Relaxed structures: Cu2ZnSiSe3Te

In Cu2ZnSiSe3Te, a fraction x of the Si atoms was replaced by Ge. Every composition used one cell of 16 atoms with 2 of these sites, and the atoms and the lattice relaxed.

Cu2ZnSiSe3Te (Cm), relaxed in r2SCAN (VASP):
{"group": "Cm", "cell": {"a": 8.016, "b": 7.939, "c": 6.885, "beta": 124.98}, "sites": [["Cu", "4b", 0.0009, 0.2352, 0.9997], ["Se", "2a", 0.3739, 0.5, 0.73], ["Se", "4b", 0.3658, 0.2641, 0.2343], ["Si", "2a", 0.4784, 0.5, 0.4791], ["Te", "2a", 0.3619, 0, 0.7489], ["Zn", "2a", 0.4968, 0, 0.4798]]}

Cu2ZnSiSe3Te (Cm), relaxed in PBEsol (Quantum ESPRESSO):
{"group": "Cm", "cell": {"a": 7.971, "b": 7.899, "c": 6.826, "beta": 125.1}, "sites": [["Cu", "4b", 0.0023, 0.2331, 0.0015], ["Se", "2a", 0.3733, 0.5, 0.7332], ["Se", "4b", 0.3643, 0.2624, 0.2307], ["Si", "2a", 0.478, 0.5, 0.4792], ["Te", "2a", 0.3641, 0, 0.7513], ["Zn", "2a", 0.4958, 0, 0.4778]]}

Cu4Zn2SiGeSe6Te2 (Pm), relaxed in r2SCAN (VASP):
{"group": "Pm", "cell": {"a": 6.923, "b": 7.98, "c": 6.982, "beta": 109.24}, "sites": [["Cu", "2c", 0.0015, 0.2382, 0.0007], ["Cu", "2c", 0.5004, 0.2669, 0.5004], ["Ge", "1a", 0.4981, 0, 0.9792], ["Se", "1a", 0.1299, 0, 0.8722], ["Se", "1b", 0.6447, 0.5, 0.372], ["Se", "2c", 0.1305, 0.2643, 0.3665], ["Se", "2c", 0.6364, 0.244, 0.8619], ["Si", "1b", 0.9993, 0.5, 0.4789], ["Te", "1a", 0.6134, 0, 0.3719], ["Te", "1b", 0.1176, 0.5, 0.8623], ["Zn", "1a", 0.0152, 0, 0.4978], ["Zn", "1b", 0.5214, 0.5, 0.9955]]}

Cu4Zn2SiGeSe6Te2 (Pm), relaxed in PBEsol (Quantum ESPRESSO):
{"group": "Pm", "cell": {"a": 6.862, "b": 7.947, "c": 6.921, "beta": 108.96}, "sites": [["Cu", "2c", 0.0012, 0.2364, 0.0028], ["Cu", "2c", 0.5002, 0.2697, 0.5006], ["Ge", "1a", 0.4975, 0, 0.9785], ["Se", "1a", 0.1256, 0, 0.8721], ["Se", "1b", 0.6411, 0.5, 0.3708], ["Se", "2c", 0.1331, 0.2625, 0.3655], ["Se", "2c", 0.6384, 0.2457, 0.8602], ["Si", "1b", 0.9992, 0.5, 0.4786], ["Te", "1a", 0.6132, 0, 0.3745], ["Te", "1b", 0.1172, 0.5, 0.8648], ["Zn", "1a", 0.0156, 0, 0.4974], ["Zn", "1b", 0.5218, 0.5, 0.9938]]}
